Computed properties of Pb2PtS6 (C2/m)

Pb2PtS6 was derived from Sn2PtS6 (C2/m; itself made from SnS2 by substitution) by replacing Sn by Pb.

Method
rVV10: plane-wave DFT (our DFT code), gave the structure
HSE06: hybrid DFT (VASP), at the rVV10 geometry
revPBE0+SOC: hybrid DFT (our DFT code), at the rVV10 geometry

Computing times, on virtual CPUs of a shared AMD EPYC server
Method | k-points | One run
rVV10 (our DFT code) | 9×9×4 | 93 s on 1 CPU
r2SCAN+rVV10 (our DFT code) | 9×9×4 | 65 s on 1 CPU
OFR2 (VASP) | 9×9×4 | not given
revPBE0+SOC (our DFT code) | 5×5×2 | 4.6 min on 4 CPUs
HSE06 (VASP) | 5×5×2 | not given
One run is the wall time to compute the 9-atom cell from scratch, at fixed geometry with those k-points, plus any analysis of its bands, orbitals and charges, which differs between methods.

The formation energy's elemental references include the S8 molecule. revPBE0 is a global hybrid on revPBE. revPBE0 typically makes a semiconductor's gap 0.6 eV too wide. The geometry comes from the rVV10 functional, which tends to make lattice constants too large, by up to about 3%.

Structure
data_Pb2PtS6
_symmetry_space_group_name_H-M 'C2/m'
_symmetry_Int_Tables_number 12
_cell_length_a 12.312
_cell_length_b 3.848
_cell_length_c 8.484
_cell_angle_alpha 90
_cell_angle_beta 94.44
_cell_angle_gamma 90
loop_
_atom_site_label
_atom_site_fract_x
_atom_site_fract_y
_atom_site_fract_z
S1 0.5443 0 0.3317
S2 0.1222 0 0.0591
S3 0.1864 0 0.6103
Pb1 0.3395 0 0.1648
Pt1 0 0 0.5

Pt has 6 S at 2.41 to 2.48 Å; Pb has 6 S at 2.75 to 2.79 Å.

Stability
At 0 K, rVV10 finds no imaginary vibration at the zone centre.

Properties
Property | Method and value
Band gap (eV) | rVV10 gives 0.00, HSE06 gives 0.11, revPBE0+SOC gives 0.76
Formation energy (eV/atom) | rVV10 gives −0.268
Volume per atom (Å³) | rVV10 gives 22.26
Bulk modulus (GPa) | rVV10 gives 46

It has no band gap in rVV10.